Crystal record: AlRe3 (Fm-3m)

AlRe3 was modelled from TaW3 (Fm-3m) by replacing Ta by Al, then replacing W by Re.

Method
VASP relaxed the cell in PBEsol, with PBE PAW potentials (Al, Re), a 450 eV cutoff, Gaussian smearing of 0.1 eV. That geometry also served for r2SCAN (GPAW). A copy was also relaxed with the machine-learned potential PET-MAD-S 1.6.

Computing times, on virtual CPUs of a shared server
Method | k-points | One run
PBEsol (VASP) | 11×11×11 | not given
r2SCAN (GPAW) | 11×11×11 | 3 min on 2 CPUs
PET-MAD-S 1.6 | n/a | under 1 s on 1 CPU
One run is the wall time to compute the 4-atom cell from scratch, at fixed geometry with those k-points, plus any analysis of its bands, orbitals and charges, which differs between methods.

The density of states is a broadened average over interpolated bands, and can be 20% or more from the value at the Fermi level itself.

Properties
Property | Method and value
Formation energy (eV/atom) | PBEsol gives 0.010, PET-MAD-S 1.6 gives −0.024
Volume per atom (Å³) | PBEsol gives 14.30, PET-MAD-S 1.6 gives 14.43
Bulk modulus (GPa) | PBEsol gives 321, PET-MAD-S 1.6 gives 285
Density of states at E_F (states/eV per atom) | PBEsol gives 0.97, r2SCAN gives 0.75
Shear modulus (GPa) | PBEsol gives 104, PET-MAD-S 1.6 gives 60
Debye temperature from elasticity (K) | PBEsol gives 341, PET-MAD-S 1.6 gives 262
Highest phonon at Γ (cm⁻¹) | PBEsol gives 329, PET-MAD-S 1.6 gives 315

It has no band gap in PBEsol, and the states at the Fermi level are mainly Re d. With 15×15×15 k-points in place of 11×11×11, PBEsol gives a density of states at E_F of 0.89 states/eV per atom.

Stability
At 0 K, PBEsol finds no imaginary vibration at the zone centre, though PET-MAD-S 1.6 finds it unstable, with imaginary vibration in a supercell of 32 atoms (down to 51i cm⁻¹).

Structure
The crystal is cubic (Fm-3m). Its primitive cell in extended XYZ format, in Å:
4
Lattice="0 3.0585 3.0585 3.0585 0 3.0585 3.0585 3.0585 0" pbc="T T T"
Al 0 0 0
Re 1.529 1.529 1.529
Re 4.588 4.588 4.588
Re 3.058 3.058 3.058